Relaxed structures from a DFT study of C on Ba's site in BaTiO3 (R3m)

They can include metastable forms and reference structures, such as a clean host or a free molecule. Learned potentials proposed many of the starting structures, and made any amorphous part.

A periodic cell (Ba11CO36Ti12, charge +1, net moment 1 μB), relaxed in HSE06:
60
Lattice="-5.6797 6.5584 -4.6628 2.8399 8.198 4.6628 5.6797 6.5584 -4.6628" pbc="T T T"
O -2.926 9.717 -6.86
O 2.908 9.689 -6.863
Ba 0.01 9.872 -6.924
O -1.439 12.271 -6.886
O 0.011 14.768 -6.863
O 1.411 12.28 -6.842
O 1.554 17.352 -6.815
Ti -0.015 13.139 -6.056
Ti -2.701 8.285 -5.707
Ti 2.693 8.277 -5.739
Ba 2.855 11.481 -4.658
Ba -0.01 6.554 -4.633
O -1.459 9.003 -4.594
O 1.44 8.98 -4.607
Ba -2.868 11.435 -4.642
O -1.353 13.892 -4.639
Ba 0.052 16.404 -4.623
O 2.853 16.444 -4.556
O -2.814 6.532 -4.538
O 2.807 6.481 -4.53
O 4.261 9.047 -4.543
O -4.259 9.075 -4.524
O -0.011 11.384 -4.541
O 1.486 13.99 -4.541
O 4.208 13.983 -4.537
O 1.384 18.803 -4.511
Ti 5.662 9.746 -3.646
Ti 2.847 14.617 -3.511
Ti 0.003 10.013 -3.361
Ba 2.85 8.209 -2.403
Ba -0.012 3.32 -2.314
Ba -2.861 8.177 -2.302
O 1.383 10.652 -2.295
Ba 0.028 13.148 -2.289
O 2.827 13.132 -2.26
Ba 5.693 13.083 -2.321
O -1.404 5.746 -2.208
O 1.376 5.737 -2.244
O -0.023 8.159 -2.238
O -1.404 10.717 -2.233
O 4.204 10.711 -2.205
O 1.313 15.591 -2.209
O 4.37 15.558 -2.207
Ti 0.007 6.545 -1.295
Ti 2.967 11.516 -1.143
Ti -2.867 11.366 -0.965
O 1.373 7.339 0.035
O 2.813 9.908 0.006
O 4.254 12.297 0.047
O -0.005 4.857 0.122
Ba -0.022 9.871 0.053
O -1.369 12.257 0.134
O 1.368 12.343 0.097
Ti 2.855 8.185 0.701
Ti -0.052 13.184 1.046
Ti 5.782 13.194 1.092
O 2.851 6.883 2.702
O 1.712 8.826 2.673
O 3.955 8.847 2.655
C 2.839 8.185 2.771

A periodic cell (Ba11CO36Ti12), relaxed in HSE06:
60
Lattice="-5.6797 6.5584 -4.6628 2.8399 8.198 4.6628 5.6797 6.5584 -4.6628" pbc="T T T"
O -2.805 9.848 -6.945
O 2.879 9.832 -6.905
Ba -0.059 9.874 -6.94
O 1.536 12.25 -6.925
O 1.447 17.202 -6.943
O -1.377 12.253 -6.821
O 0.083 14.756 -6.824
Ti -0.114 13.196 -5.887
Ti -3.041 8.101 -5.703
O -2.743 6.529 -4.586
Ba -0.025 6.549 -4.599
O 3.311 6.703 -4.623
O 4.384 8.561 -4.633
O -4.114 9.016 -4.604
O -1.309 9.008 -4.564
O 1.534 8.966 -4.631
O 0.09 11.391 -4.56
Ba -2.829 11.506 -4.597
Ba 2.846 11.523 -4.58
O -1.294 13.88 -4.623
O 1.538 13.905 -4.554
Ba -0.011 16.386 -4.595
O 1.496 18.751 -4.612
C 4.549 7.225 -4.537
O 2.912 16.312 -4.546
Ti -3.011 5.04 -3.466
Ti -0.116 9.91 -3.497
Ti 2.716 14.822 -3.478
Ti 2.803 4.792 -3.327
Ti 5.794 9.941 -3.326
O 1.541 5.737 -2.36
O 4.352 10.562 -2.368
Ba -0.017 3.263 -2.269
Ba -2.85 8.224 -2.254
O -1.336 10.625 -2.3
O -2.811 13.049 -2.26
Ba -0.036 13.142 -2.317
Ba 5.7 13.147 -2.264
O 1.494 15.525 -2.287
O -1.334 15.611 -2.261
O -1.334 5.743 -2.249
O 0.062 8.124 -2.222
Ba 2.807 8.232 -2.217
O 1.512 10.656 -2.221
O 2.916 13.045 -2.226
O 4.314 15.539 -2.211
Ti -0.094 6.62 -1.159
Ti 5.502 16.512 -1.25
Ti 2.724 11.541 -1.148
Ti -2.847 11.72 -1.042
O -1.293 7.306 0.048
Ba -0.023 9.845 -0.005
O 1.526 12.252 0.035
O 0.033 4.748 0.056
O 1.54 7.346 0.08
O 2.944 9.788 0.075
O -1.34 12.259 0.078
O 4.424 12.383 0.073
Ti 2.717 8.285 1.208
O 1.424 9.038 2.193

A periodic cell (Ba11CO36Ti12, charge +1, net moment 1 μB), relaxed in HSE06:
60
Lattice="-5.6797 6.5584 -4.6628 2.8399 8.198 4.6628 5.6797 6.5584 -4.6628" pbc="T T T"
Ba 0.037 9.873 -6.972
O 0.001 14.766 -6.929
O 1.383 17.188 -6.909
O -1.368 12.321 -6.837
O 1.441 12.301 -6.828
Ti 0.046 13.142 -6.037
Ti -2.669 8.373 -5.768
O 2.785 6.613 -4.662
O 4.255 9.083 -4.657
Ba -2.799 11.49 -4.676
Ba 0.007 16.371 -4.671
O -1.446 9.01 -4.594
O 1.379 9.026 -4.56
Ba 2.873 11.492 -4.597
O 1.46 14.01 -4.572
O 4.208 13.984 -4.569
O 1.394 18.788 -4.616
O -0.001 11.376 -4.536
O 2.85 16.419 -4.491
O -3.031 6.67 -4.448
Ti 5.681 9.743 -3.673
Ti 2.886 14.807 -3.594
Ti 0.165 9.839 -3.512
Ti -2.689 4.848 -3.265
Ba 0.115 12.992 -2.501
Ba 2.914 8.167 -2.378
O 5.582 18.073 -2.365
O -1.424 5.701 -2.266
O 1.363 5.741 -2.26
O -0.056 8.106 -2.264
O 1.375 10.563 -2.251
Ba 5.6 13.093 -2.35
O -0.068 17.935 -2.268
Ba -2.836 8.286 -2.244
O 4.178 10.64 -2.228
O 2.794 13.021 -2.243
O 1.259 15.56 -2.157
O 4.23 15.583 -2.233
O -1.52 10.762 -2.103
O -1.532 15.076 -1.485
Ti -3.028 11.559 -1.366
Ti 0.084 6.537 -1.255
Ti 2.962 11.487 -1.18
Ti 5.759 16.18 -1.162
C -1.189 14.389 -0.474
O -1.547 13.207 -0.163
O 1.391 7.401 -0.029
Ba -0.004 9.829 -0.007
O 4.155 12.26 0.018
Ba 2.882 14.721 -0.029
O 1.417 2.576 0.063
O -0.021 4.916 0.075
O 1.215 12.377 0.081
O 4.193 7.45 0.178
O 2.847 9.785 0.213
Ti 2.697 8.086 1.038
Ti 5.8 13.086 1.102
O 2.615 6.465 2.203
O 1.328 9.018 2.338
Ba 2.856 11.401 2.361

A periodic cell (Ba11CO36Ti12, charge +2), relaxed in DD-RSH-CAM:
60
Lattice="-5.6797 6.5584 -4.6628 2.8399 8.198 4.6628 5.6797 6.5584 -4.6628" pbc="T T T"
Ba 0.041 9.855 -6.969
O 2.772 9.859 -6.986
O -1.438 12.262 -6.924
O -0.01 14.714 -6.92
O 1.373 17.193 -6.899
O 1.414 12.285 -6.826
Ti 0.019 13.117 -6.084
Ti -2.653 8.383 -5.775
Ba -2.811 11.487 -4.705
Ba -0.007 16.359 -4.674
O 2.809 6.521 -4.617
O -1.434 9.012 -4.595
O 4.258 9.066 -4.648
Ba 2.869 11.486 -4.59
O 1.455 13.997 -4.57
O 4.186 13.989 -4.55
O 1.382 9.018 -4.537
O -0.011 11.36 -4.544
O 2.832 16.407 -4.468
O -2.995 6.658 -4.429
Ti 5.694 9.757 -3.702
Ti 2.843 14.801 -3.612
Ti 0.167 9.834 -3.53
Ti -2.675 4.845 -3.248
Ba 0.112 12.985 -2.515
Ba 2.906 8.187 -2.382
Ba 5.584 13.086 -2.39
O -0.072 8.129 -2.262
Ba -2.853 8.288 -2.256
O -0.039 17.946 -2.273
O -1.438 5.713 -2.245
O 1.337 5.775 -2.244
O 1.385 10.586 -2.237
O 4.164 10.646 -2.194
O 2.806 13.007 -2.189
O 1.283 15.564 -2.154
O 4.292 15.597 -2.188
O -1.547 10.787 -2.093
O -1.472 15.075 -1.463
Ti -3.03 11.57 -1.398
Ti 0.069 6.576 -1.272
Ti 2.94 11.469 -1.189
Ti 5.781 16.22 -1.215
C -1.142 14.388 -0.459
O -1.506 13.215 -0.157
O 1.366 7.412 -0.026
Ba -0.025 9.838 -0.019
Ba 2.885 14.721 -0.024
O 1.43 2.575 0.058
O -0.028 4.874 0.089
O 4.16 7.428 0.15
O 4.257 12.293 0.073
O 7.041 12.272 0.059
O 1.238 12.372 0.133
O 2.844 9.787 0.216
Ti 2.69 8.076 1.013
Ti 5.815 13.147 1.003
O 2.61 6.478 2.2
O 1.332 9.026 2.347
Ba 2.892 11.423 2.348

A periodic cell (Ba11CO36Ti12, charge +1, net moment 1 μB), relaxed in DD-RSH-CAM:
60
Lattice="-5.6797 6.5584 -4.6628 2.8399 8.198 4.6628 5.6797 6.5584 -4.6628" pbc="T T T"
O 2.906 9.676 -6.85
Ba 0.009 9.875 -6.91
O -1.446 12.273 -6.901
O 0.008 14.769 -6.88
O -2.928 9.71 -6.843
O 1.409 12.287 -6.837
Ti -0.032 13.144 -6.068
Ti -2.695 8.29 -5.685
Ti 2.682 8.279 -5.729
Ba 2.849 11.495 -4.663
O -1.333 13.883 -4.657
Ba -0.013 6.545 -4.636
O -1.467 9.004 -4.577
O 1.443 8.974 -4.604
O 4.252 9.041 -4.554
Ba 0.064 16.402 -4.621
O -2.813 6.541 -4.539
O 2.797 6.478 -4.539
O -4.259 9.075 -4.525
O -0.017 11.37 -4.528
O 1.506 14.009 -4.529
O 4.211 13.985 -4.53
O 2.866 16.454 -4.541
O 1.378 18.793 -4.504
Ti 5.652 9.732 -3.666
Ti 2.863 14.62 -3.499
Ti -0.003 10.012 -3.353
Ba 2.842 8.209 -2.427
Ba -0.015 3.325 -2.327
O 1.363 5.739 -2.255
Ba -2.865 8.185 -2.288
O 1.384 10.652 -2.301
Ba 0.042 13.147 -2.296
O 2.833 13.135 -2.265
Ba 5.695 13.071 -2.33
O -1.41 5.753 -2.211
O -0.024 8.152 -2.241
O -1.393 10.717 -2.22
O 4.203 10.712 -2.217
O 1.3 15.595 -2.185
O 4.377 15.557 -2.199
O -4.098 10.813 -2.133
Ti 0.007 6.557 -1.3
Ti 2.975 11.502 -1.154
Ti -2.854 11.364 -0.939
Ba 2.805 4.877 0.016
O 1.358 7.328 0.024
O 2.807 9.937 -0.01
O 4.256 12.296 0.033
O -0.007 4.835 0.124
Ba -0.017 9.882 0.06
O -1.365 12.251 0.139
O 1.355 12.36 0.103
Ti 2.858 8.184 0.642
Ti -0.052 13.197 1.039
Ti 5.776 13.193 1.08
O 3.938 8.827 2.644
O 2.857 6.893 2.736
O 1.733 8.803 2.67
C 2.842 8.174 2.792

A periodic cell (Ba11CO36Ti12), relaxed in DD-RSH-CAM:
60
Lattice="-5.6797 6.5584 -4.6628 2.8399 8.198 4.6628 5.6797 6.5584 -4.6628" pbc="T T T"
O -2.808 9.849 -6.939
O 2.87 9.837 -6.915
Ba -0.062 9.867 -6.929
O 1.536 12.251 -6.934
O 1.45 17.203 -6.938
O -1.37 12.258 -6.822
O 0.086 14.752 -6.826
Ti -0.11 13.198 -5.889
Ti -3.045 8.094 -5.696
O 4.36 8.568 -4.652
O -2.752 6.526 -4.584
Ba -0.029 6.542 -4.597
O 3.294 6.721 -4.64
O -4.115 9.011 -4.605
O -1.308 9.009 -4.556
O 1.53 8.966 -4.646
O 0.086 11.385 -4.559
Ba -2.83 11.512 -4.591
Ba 2.845 11.524 -4.576
O -1.283 13.877 -4.635
O 1.551 13.911 -4.55
Ba -0.017 16.387 -4.593
O 1.503 18.754 -4.611
C 4.519 7.243 -4.547
O 2.911 16.306 -4.536
Ti -3.02 5.035 -3.471
Ti -0.115 9.909 -3.501
Ti 2.722 14.823 -3.47
Ti 2.808 4.789 -3.316
Ti 5.803 9.941 -3.319
O 1.547 5.726 -2.353
O 4.366 10.56 -2.367
Ba -0.026 3.265 -2.268
O -1.325 10.622 -2.304
O -2.814 13.048 -2.255
Ba -0.031 13.138 -2.325
Ba 5.698 13.147 -2.258
O 1.497 15.518 -2.293
O -1.335 15.612 -2.258
O -1.332 5.747 -2.244
O 0.065 8.12 -2.219
Ba -2.843 8.229 -2.25
Ba 2.807 8.231 -2.214
O 1.522 10.652 -2.221
O 2.923 13.035 -2.222
O 4.315 15.54 -2.215
Ti 5.493 16.521 -1.258
Ti -0.091 6.619 -1.165
Ti 2.724 11.536 -1.147
Ti -2.848 11.724 -1.04
O -1.28 7.301 0.04
Ba -0.023 9.85 -0.004
O 1.532 12.248 0.027
O 0.036 4.744 0.069
O 1.541 7.351 0.08
O 2.941 9.784 0.076
O -1.348 12.266 0.078
O 4.433 12.384 0.089
Ti 2.709 8.287 1.205
O 1.422 9.039 2.181

A periodic cell (Ba11CO36Ti12, charge +1, net moment 1 μB), relaxed in DD-RSH-CAM:
60
Lattice="-5.6797 6.5584 -4.6628 2.8399 8.198 4.6628 5.6797 6.5584 -4.6628" pbc="T T T"
Ba 0.043 9.874 -6.973
O 2.749 9.886 -7.028
O 0.006 14.76 -6.926
O -1.358 12.318 -6.833
O 1.452 12.306 -6.823
Ti 0.059 13.144 -6.054
Ti -2.656 8.379 -5.761
O 2.783 6.617 -4.682
O 4.27 9.083 -4.662
Ba -2.785 11.491 -4.676
Ba -0.005 16.361 -4.671
O -1.436 9.013 -4.588
O 1.386 9.023 -4.565
Ba 2.873 11.489 -4.592
O 1.445 13.998 -4.569
O 4.193 13.979 -4.563
O 1.399 18.78 -4.621
O 0.005 11.361 -4.527
O 2.827 16.389 -4.478
O -3.001 6.683 -4.428
Ti 5.693 9.756 -3.681
Ti 2.871 14.797 -3.595
Ti 0.178 9.828 -3.525
Ti -2.683 4.857 -3.256
Ba 0.109 12.981 -2.506
Ba 2.923 8.165 -2.392
Ba 5.58 13.089 -2.356
O -1.414 5.7 -2.259
O 1.365 5.745 -2.261
O -0.057 8.101 -2.27
O 1.363 10.555 -2.254
O -0.059 17.93 -2.259
Ba -2.835 8.301 -2.237
O 4.162 10.633 -2.228
O 7.045 10.639 -2.249
O 2.787 13.009 -2.234
O 4.243 15.584 -2.236
O -1.549 10.787 -2.077
O 1.268 15.564 -2.141
O -1.483 15.09 -1.457
Ti -3.062 11.579 -1.372
Ti 0.081 6.541 -1.267
Ti 2.948 11.475 -1.185
Ti 5.768 16.182 -1.17
C -1.148 14.407 -0.453
O -1.508 13.237 -0.148
O 1.373 7.393 -0.037
Ba -0.027 9.836 -0.019
O 4.146 12.238 0.005
Ba 2.893 14.711 -0.037
O 1.426 2.585 0.065
O -0.019 4.902 0.071
O 1.213 12.383 0.1
O 4.168 7.452 0.186
O 2.82 9.776 0.194
Ti 2.67 8.083 1.023
Ti 5.792 13.085 1.098
O 2.602 6.48 2.204
O 1.326 9.021 2.32
Ba 2.86 11.398 2.347

A periodic cell (Ba11CO36Ti12, charge +1, atomic moments summing to 0.9 μB), relaxed in r2SCAN:
60
Lattice="-5.6797 6.5584 -4.6628 2.8399 8.198 4.6628 5.6797 6.5584 -4.6628" pbc="T T T"
Ba 0.034 9.854 -6.956
O -1.451 12.268 -6.918
O 1.428 12.277 -6.855
O -0.02 14.736 -6.94
O 1.388 17.179 -6.91
Ti 0.046 13.117 -5.977
Ti -2.697 8.389 -5.774
O 4.222 9.042 -4.656
Ba -2.814 11.492 -4.667
Ba 0.005 16.368 -4.66
O 2.797 6.547 -4.609
O -1.44 9.015 -4.612
O 1.391 9.012 -4.58
O -0.009 11.404 -4.584
Ba 2.869 11.479 -4.585
O 1.45 13.982 -4.613
O 4.218 13.976 -4.589
O -3.055 6.647 -4.491
O 2.852 16.449 -4.518
Ti 5.69 9.729 -3.604
Ti 2.898 14.796 -3.554
Ti 0.143 9.812 -3.479
Ti -2.719 4.856 -3.268
Ba 0.129 12.991 -2.501
Ba 0.019 3.24 -2.29
O -1.438 5.722 -2.289
O 1.379 5.754 -2.263
O -0.051 8.175 -2.291
Ba 2.891 8.176 -2.331
Ba -2.837 8.257 -2.251
O 1.411 10.596 -2.254
Ba 5.617 13.095 -2.332
O 5.609 18.038 -2.338
O 4.206 10.645 -2.228
O -1.483 10.749 -2.151
O 2.814 13.054 -2.241
O 1.246 15.556 -2.193
O 4.214 15.562 -2.244
O -1.575 15.077 -1.535
Ti -2.98 11.521 -1.332
Ti 0.067 6.523 -1.198
Ti 2.947 11.477 -1.152
Ti 5.793 16.259 -1.137
C -1.237 14.373 -0.509
O -1.601 13.182 -0.184
O 1.428 2.553 0.043
O -0.034 4.926 0.044
O 1.397 7.422 -0.004
Ba 0.002 9.819 0.002
Ba 2.874 14.733 0.003
O 4.216 7.434 0.147
O 4.207 12.298 0.056
O 7.04 12.267 0.066
O 1.226 12.367 0.066
O 2.86 9.828 0.19
Ti 2.723 8.082 1.099
Ti 5.824 13.166 1.097
O 2.653 6.459 2.214
O 1.351 9.021 2.35
O 5.624 11.424 2.364
